Relaxed structures: Li2TeO3

Biaxial strain was applied to Li2TeO3 in the (001) plane. Positive strain is tensile. Indices refer to the conventional cell of the ordered crystal (C2/c). The atoms and the rest of the lattice relaxed, so that the only stress is the imposed one.

Li2TeO3 (C2/c), -1.2% biaxial strain in the (001) plane, relaxed in PBE+D3(BJ) (VASP):
{"group": "C2/c", "cell": {"a": 4.941, "b": 9.429, "c": 13.177, "beta": 95.46}, "sites": [["Li", "8f", 0.2091, 0.251, 0.8214], ["Li", "8f", 0.2103, 0.0612, 0.3168], ["O", "8f", 0.1397, 0.4072, 0.0991], ["O", "8f", 0.181, 0.0555, 0.1668], ["O", "8f", 0.1864, 0.2444, 0.6705], ["Te", "8f", 0.2446, 0.4043, 0.4194]]}

Li2TeO3 (C2/c), -2.4% biaxial strain in the (001) plane, relaxed in PBE+D3(BJ) (VASP):
{"group": "C2/c", "cell": {"a": 4.881, "b": 9.314, "c": 13.298, "beta": 95.37}, "sites": [["Li", "8f", 0.2107, 0.2506, 0.8204], ["Li", "8f", 0.212, 0.0595, 0.316], ["O", "8f", 0.1428, 0.4066, 0.0971], ["O", "8f", 0.1824, 0.0551, 0.1672], ["O", "8f", 0.1881, 0.2452, 0.6711], ["Te", "8f", 0.2465, 0.4035, 0.4197]]}

Li2TeO3 (C2/c), -3.6% biaxial strain in the (001) plane, relaxed in PBE+D3(BJ) (VASP):
{"group": "C2/c", "cell": {"a": 4.821, "b": 9.199, "c": 13.454, "beta": 95.28}, "sites": [["Li", "8f", 0.2124, 0.25, 0.819], ["Li", "8f", 0.2138, 0.0578, 0.3151], ["O", "8f", 0.146, 0.4059, 0.0958], ["O", "8f", 0.1842, 0.0546, 0.1681], ["O", "8f", 0.1897, 0.2459, 0.6718], ["Te", "8f", 0.2483, 0.4028, 0.4196]]}

Li2TeO3 (C2/c), -3.6% biaxial strain in the (001) plane, other dimensions held, relaxed in PBE+D3(BJ) (VASP):
{"group": "C2/c", "cell": {"a": 4.821, "b": 9.199, "c": 13.073, "beta": 95.32}, "sites": [["Li", "8f", 0.2115, 0.2508, 0.8212], ["Li", "8f", 0.2133, 0.0574, 0.316], ["O", "8f", 0.1464, 0.4056, 0.0922], ["O", "8f", 0.1844, 0.0543, 0.1663], ["O", "8f", 0.1909, 0.2464, 0.6708], ["Te", "8f", 0.2485, 0.4022, 0.4235]]}
